Monoclinic PNbO4 from first principles

This crystal was built from BiNbO4 (C2/c) by replacing Bi by P.

We optimised the atoms and lattice with plane-wave r2SCAN in VASP, keeping the symmetry. We then ran the hybrid HSE06 (VASP) on the result. For comparison we relaxed it with PBEsol (VASP).

Computing times, on virtual CPUs of a shared Intel Xeon server
Method | k-points | One run
r2SCAN (VASP) | 5×5×7 | 5.2 min on 2 CPUs
PBEsol (VASP) | 5×5×7 | 5.9 min on 1 CPU
TASK (VASP) | 5×5×7 | 7.8 min on 1 CPU
LAK (VASP) | 5×5×7 | 2.7 min on 6 CPUs
HSE06 (VASP) | 3×3×4 | 8.5 min on 16 CPUs
One run is the wall time to compute the 12-atom cell from scratch, at fixed geometry with those k-points, plus any analysis of its bands, orbitals and charges, which differs between methods.

An atom moved by 1.6 Å as the cell relaxed, so its bonds may not be those that it was built with. The cell's proportions changed by 72% as it relaxed. A machine-learned potential finds that this structure, once disturbed, distorts and gains at least 124 meV per atom. The formation energy's elemental references include orthorhombic P. Optical values are for the mean permittivity over polarisations, from direct transitions, broadened by 0.1 eV or more, and lack excitons, local fields and phonons. They have a k-mesh of their own (8×8×10), which can leave them a few per cent off. For HSE06 they come from the transitions of r2SCAN, all moved by the difference between the direct gaps, which can jump by a few tenths of an eV where that gap changes its k-point or its bands. The onset of absorption is not the band gap. In tests on known crystals, it was typically 23% too low in PBEsol and 8% too low in r2SCAN, but 9% too high with the hybrid HSE06.

data_PNbO4
_symmetry_space_group_name_H-M 'C2/c'
_symmetry_Int_Tables_number 15
_cell_length_a 8.212
_cell_length_b 9.177
_cell_length_c 5.024
_cell_angle_alpha 90
_cell_angle_beta 113.84
_cell_angle_gamma 90
loop_
_atom_site_label
_atom_site_fract_x
_atom_site_fract_y
_atom_site_fract_z
O1 0.0389 0.2304 0.5327
O2 0.159 0.4781 0.0706
Nb1 0 0.4095 0.25
P1 0 0.135 0.75

Property | Method and value
Band gap (eV) | r2SCAN gives 2.40, HSE06 gives 3.37, PBEsol gives 1.66
Formation energy (eV/atom) | r2SCAN gives −2.249, PBEsol gives −2.133
Volume per atom (Å³) | r2SCAN gives 14.43, PBEsol gives 13.33
Onset of strong absorption (10 per μm), in eV | r2SCAN gives 3.14, HSE06 gives 4.00, PBEsol gives 2.34

In r2SCAN the gap is indirect; the conduction edge is mainly Nb d and P p. The machine-learned potential SevenNet-0+D3(BJ) has no result, as it relaxes the crystal to another structure.

At 0 K, PBEsol finds it unstable, with imaginary vibration at the zone centre (down to 43i cm⁻¹).